Triclinic BeZnPb2SbPAs2 from first principles

BeZnPb2SbPAs2 was built from BeGePAs (Cc) by replacing 50% of the Be by Zn in an ordered pattern, then replacing Ge by Pb, then replacing 50% of the P by Sb in an ordered pattern.

r2SCAN: meta-GGA DFT, gave the structure
PBEsol: plane-wave DFT, relaxed for itself
PET-MAD-S 1.6: machine-learned potential, relaxed for itself

Computing times, on virtual CPUs of a shared AMD EPYC server
Method | k-points | One run
r2SCAN | 8×8×7 | 5.1 min on 6 CPUs
PBEsol | 8×8×7 | 3.9 min on 2 CPUs
r2SCAN+SOC | 8×8×7 | 3.2 min on 8 CPUs
HSE06 | 7×7×6 | 3.6 min on 8 CPUs
PET-MAD-S 1.6 | n/a | under 1 s on 1 CPU
One run is the wall time to compute the 8-atom cell from scratch, at fixed geometry with those k-points, plus any analysis of its bands, orbitals and charges, which differs between methods.

The formation energy's elemental references include orthorhombic P. The density of states is a broadened average over interpolated bands, and can be 20% or more from the value at the Fermi level itself.

The crystal is triclinic (P1). Its primitive cell in extended XYZ format, in Å:
8
Lattice="4.1734 -4.1478 0.0079 4.1649 4.1393 0.0222 -4.1415 0.0143 5.9358" pbc="T T T"
Zn -0.008 -3.181 5.812
Be 2.29 3.045 3.134
Sb 4.572 -1.225 1.559
P 2.287 1.282 4.422
Pb 2.086 -0.98 2.988
Pb 0.093 1.147 5.915
As -2.15 0.792 4.394
As -0.235 -0.839 1.562

Property | r2SCAN | PBEsol | PET-MAD-S 1.6
Formation energy (eV/atom) | −0.062 | 0.053 | −0.067
Volume per atom (Å³) | 25.70 | 25.22 | 25.68
Bulk modulus (GPa) | n/a | 56 | 56
Density of states within 0.4 eV of E_F (states/eV per atom) | 0.10 | 0.16 | n/a
Shear modulus (GPa) | n/a | 27 | 28
Debye temperature from elasticity (K) | n/a | 232 | 237

It has no band gap in r2SCAN.

At 0 K, r2SCAN finds no imaginary vibration at the zone centre. Its r2SCAN energy of mixing from BeZnPb2P2As2 and BeZnPb2Sb2As2 in the P1 structure is +13 meV/atom.